Relaxed structures: Sn3S5Se

One point defect at a time was put into Sn3S5Se: S vacancy (site 1 of 5); Sn vacancy (site 1 of 3); Sn interstitial. The perfect cell has 36 atoms. Its lattice was held, and the atoms relaxed.

A neutral S vacancy (site 1 of 5) in Sn3S5Se (P3m1), 36-atom cell, relaxed in PBE+D3(BJ) (GPAW):
35
Lattice="0 -3.6928 -6.3961 0 -3.6928 6.3961 -17.4682 0 0" pbc="T T T"
Sn -11.765 -3.694 -6.268
S -1.389 -3.71 -4.36
S -7.23 -3.687 -4.33
S -13.269 -3.707 -4.136
Sn -11.765 -5.539 -3.067
Sn -11.81 -1.847 -3.06
S -4.299 -3.691 -2.214
Se -10.148 -3.68 -2.02
S -15.965 -3.52 -1.893
S -1.453 -5.539 -1.507
S -7.234 -5.539 -1.13
S -7.224 -1.847 -1.125
S -1.543 -1.847 -1.122
S -13.235 -5.539 -0.947
S -13.244 -1.847 -0.889
Sn -0.252 -7.23 -0.159
Sn -0.252 -3.849 -0.159
Sn -5.755 -3.693 -0.069
Sn -11.765 -3.692 0.128
S -16.052 -5.539 0.986
S -4.287 -5.539 0.98
S -4.298 -1.847 1.005
Se -10.161 -5.539 1.204
Se -10.136 -1.847 1.198
S -1.389 -3.676 2.036
S -7.23 -3.699 2.066
S -13.269 -3.679 2.26
Sn -16.835 -1.847 2.925
Sn -17.452 -5.539 3.145
Sn -5.757 -5.539 3.123
Sn -5.769 -1.847 3.127
S -4.299 -3.695 4.182
Se -10.148 -3.706 4.376
S -15.965 -3.866 4.503
Sn -5.755 -3.693 6.327

A neutral Sn vacancy (site 1 of 3) in Sn3S5Se (P3m1), 36-atom cell, relaxed in PBE+D3(BJ) (GPAW):
35
Lattice="0 -3.6928 -6.3961 0 -3.6928 6.3961 -17.4682 0 0" pbc="T T T"
Sn -5.772 -3.708 -6.205
S -13.225 -3.535 -4.2
S -7.221 -3.7 -4.054
S -1.742 -3.668 -4.134
Sn -0.027 -1.99 -3.432
Sn -11.739 -5.364 -3.108
Sn -5.737 -5.55 -3.003
Sn -5.741 -1.86 -3.003
S -16.024 -3.913 -2.514
Se -10.147 -3.51 -2.03
S -4.283 -3.704 -1.891
S -0.863 -6.473 -1.392
S -13.237 -5.37 -0.986
S -13.266 -1.666 -0.982
S -7.239 -5.553 -0.894
S -1.037 -2.113 -0.867
S -7.235 -1.841 -0.891
Sn -17.343 -4.35 -0.343
Sn -11.757 -7.211 0.083
Sn -11.793 -3.516 0.089
S -16.663 -1.676 0.103
Sn -5.789 -3.703 0.194
Se -10.131 -1.689 1.144
S -4.314 -5.562 1.233
S -15.785 -5.455 1.16
Se -10.15 -5.355 1.165
S -4.303 -1.863 1.249
S -1.502 -3.925 1.761
S -13.257 -3.474 2.245
S -7.223 -3.698 2.339
Sn -0.179 -1.827 2.466
Sn -11.789 -5.362 3.285
S -16.489 -3.402 4.142
Se -10.134 -3.543 4.356
S -4.274 -3.71 4.46

A neutral Sn interstitial in Sn3S5Se (P3m1), 36-atom cell, relaxed in PBE+D3(BJ) (GPAW):
{"group": "P3m1", "cell": {"a": 7.386, "c": 17.468}, "sites": [["S", "1a", 0, 0, 0.2332], ["S", "1a", 0, 0, 0.9173], ["S", "1c", "2/3", "1/3", 0.0843], ["S", "1c", "2/3", "1/3", 0.4024], ["S", "1c", "2/3", "1/3", 0.7712], ["S", "3d", 0.1661, 0.3321, 0.085], ["S", "3d", 0.1665, 0.3331, 0.4013], ["S", "3d", 0.167, 0.334, 0.7731], ["S", "3d", 0.5003, 0.0007, 0.9172], ["S", "3d", 0.5027, 0.0055, 0.2288], ["Se", "1a", 0, 0, 0.5921], ["Se", "3d", 0.5089, 0.0177, 0.5901], ["Sn", "1b", "1/3", "2/3", 0.0011], ["Sn", "1b", "1/3", "2/3", 0.3043], ["Sn", "1b", "1/3", "2/3", 0.4973], ["Sn", "1b", "1/3", "2/3", 0.6902], ["Sn", "3d", 0.3261, 0.163, 0.6897], ["Sn", "3d", 0.3332, 0.1666, 0.0009], ["Sn", "3d", 0.3392, 0.1696, 0.3149]]}
